Relaxed structures: Ti

The outermost plane of Ti on both faces of a (10-10) film of Ti was replaced by Co, Ag or Ta. The film has 10 atoms in its cell. They relaxed, at the in-plane lattice that an earlier step gave it.

A (10-10) film of Ti, about 13 Å thick, relaxed in PBE (Quantum ESPRESSO):
10
Lattice="2.9401 0 0 0 4.6523 0 0 0 24.0214" pbc="T T F"
Ti 1.47 3.489 6.594
Ti 0 1.163 7.415
Ti 0 3.489 9.022
Ti 1.47 1.163 9.903
Ti 1.47 3.489 11.582
Ti 0 1.163 12.44
Ti 0 3.489 14.119
Ti 1.47 1.163 14.999
Ti 1.47 3.489 16.606
Ti 0 1.163 17.427

A (10-10) film of Ti, about 13 Å thick, with Co for the outermost Ti, relaxed in PBE (Quantum ESPRESSO):
10
Lattice="2.9401 0 0 0 4.6523 0 0 0 23.8298" pbc="T T F"
Ti 0 1.163 7.237
Co 1.47 3.489 7.342
Ti 0 3.489 9.117
Ti 1.47 1.163 9.66
Ti 1.47 3.489 11.62
Ti 0 1.163 12.209
Ti 0 3.489 14.17
Ti 1.47 1.163 14.713
Co 0 1.163 16.487
Ti 1.47 3.489 16.593

A (10-10) film of Ti, about 13 Å thick, with Ag for the outermost Ti, spin-polarized, relaxed in PBE (Quantum ESPRESSO):
10
Lattice="2.9401 0 0 0 4.6523 0 0 0 23.8298" pbc="T T F"
Ag 1.47 3.489 6.453
Ti 0 1.163 7.382
Ti 0 3.489 8.969
Ti 1.47 1.163 9.778
Ti 1.47 3.489 11.455
Ti 0 1.163 12.375
Ti 0 3.489 14.052
Ti 1.47 1.163 14.861
Ti 1.47 3.489 16.448
Ag 0 1.163 17.376

A (10-10) film of Ti, about 13 Å thick, with Ta for the outermost Ti, relaxed in PBE (Quantum ESPRESSO):
10
Lattice="2.9401 0 0 0 4.6523 0 0 0 23.8298" pbc="T T F"
Ta 1.47 3.489 6.668
Ti 0 1.163 7.231
Ti 0 3.489 9.02
Ti 1.47 1.163 9.754
Ti 1.47 3.489 11.547
Ti 0 1.163 12.283
Ti 0 3.489 14.076
Ti 1.47 1.163 14.81
Ti 1.47 3.489 16.599
Ta 0 1.163 17.161
